Crystal record: NaHg4As3 (P4/mmm)

This crystal was modelled from CsHg4As3 (P4/mmm; itself made from CsCd4As3 by substitution) by replacing Cs by Na.

Method
PBE: plane-wave DFT (VASP), gave the structure

Computing times, on virtual CPUs of a shared server
Method | k-points | One run
PBE (VASP) | 8×8×4 | 2.8 min on 1 CPU
One run is the wall time to compute the 8-atom cell from scratch, at fixed geometry with those k-points, plus any analysis of its bands, orbitals and charges, which differs between methods.

The cell's proportions changed by 58% as it relaxed. A machine-learned potential finds that this structure, once disturbed, distorts and gains at least 40 meV per atom. The density of states is a broadened average over interpolated bands, and can be 20% or more from the value at the Fermi level itself.

Structure
The crystal is tetragonal (P4/mmm). Its primitive cell in POSCAR format:
NaHg4As3
1.0
5.376 0 0
0 5.376 0
0 0 7.0156
As Na Hg
3 1 4
Direct
0.5 0.5 0.6772
0.5 0.5 0.3228
0 0 0
0 0 0.5
0.5 0 0.7838
0 0.5 0.7838
0.5 0 0.2162
0 0.5 0.2162

Stability
In PBE it is unstable against its elements.

Properties
Formation energy (eV/atom): PBE gives 0.040
Volume per atom (Å³): PBE gives 25.34
Density of states at E_F (states/eV per atom): PBE gives 0.31

It has no band gap in PBE, and the states at the Fermi level are mainly As p and Hg s. Local-orbital PBEsol in the program SIESTA disagrees on the volume per atom, giving 21.25 Å³. The machine-learned potential PET-OMat-S has no result, as it relaxes the crystal to another structure.